Relaxed structures: SiC

The crystal structure of SiC was changed from Cm to NiAs type, WC type or zinc blende. The composition was held, and the atoms and the lattice relaxed within each structure's symmetry.

SiC (Cm), unstable to distortion according to a learned potential, relaxed in PBE (GPAW):
{"group": "Cm", "cell": {"a": 12.828, "b": 2.632, "c": 8.683, "beta": 130.61}, "sites": [["C", "2a", 0.0337, 0, 0.9777], ["C", "2a", 0.0969, 0.5, 0.095], ["C", "2a", 0.2138, 0, 0.5176], ["C", "2a", 0.3732, 0, 0.6506], ["C", "2a", 0.4332, 0.5, 0.769], ["Si", "2a", 0.0924, 0.5, 0.3202], ["Si", "2a", 0.171, 0, 0.6956], ["Si", "2a", 0.2819, 0.5, 0.2018], ["Si", "2a", 0.3561, 0.5, 0.0204], ["Si", "2a", 0.4477, 0, 0.5021]]}
